Relaxed structures: AuInI4

Hydrostatic pressure was applied to AuInI4. The atoms and the lattice relaxed at each pressure.

AuInI4 (C2/m), at 1 GPa, relaxed in PBE+D3(BJ) (VASP):
{"group": "C2/m", "cell": {"a": 13.338, "b": 4.186, "c": 7.241, "beta": 100.11}, "sites": [["Au", "2d", 0, 0.5, 0.5], ["I", "4i", 0.1252, 0, 0.3722], ["I", "4i", 0.1356, 0.5, 0.8924], ["In", "2a", 0, 0, 0]]}

AuInI4 (C2/m), at 2 GPa, relaxed in PBE+D3(BJ) (VASP):
{"group": "C2/m", "cell": {"a": 13.144, "b": 4.154, "c": 7.148, "beta": 100.28}, "sites": [["Au", "2d", 0, 0.5, 0.5], ["I", "4i", 0.1284, 0, 0.375], ["I", "4i", 0.1372, 0.5, 0.8919], ["In", "2a", 0, 0, 0]]}

AuInI4 (C2/m), at 3 GPa, relaxed in PBE+D3(BJ) (VASP):
{"group": "C2/m", "cell": {"a": 13.009, "b": 4.124, "c": 7.067, "beta": 100.34}, "sites": [["Au", "2d", 0, 0.5, 0.5], ["I", "4i", 0.1307, 0, 0.3772], ["I", "4i", 0.1385, 0.5, 0.8917], ["In", "2a", 0, 0, 0]]}

AuInI4 (C2/m), at 4 GPa, relaxed in PBE+D3(BJ) (VASP):
{"group": "C2/m", "cell": {"a": 12.918, "b": 4.083, "c": 6.998, "beta": 100.08}, "sites": [["Au", "2d", 0, 0.5, 0.5], ["I", "4i", 0.1327, 0, 0.3798], ["I", "4i", 0.1399, 0.5, 0.8907], ["In", "2a", 0, 0, 0]]}
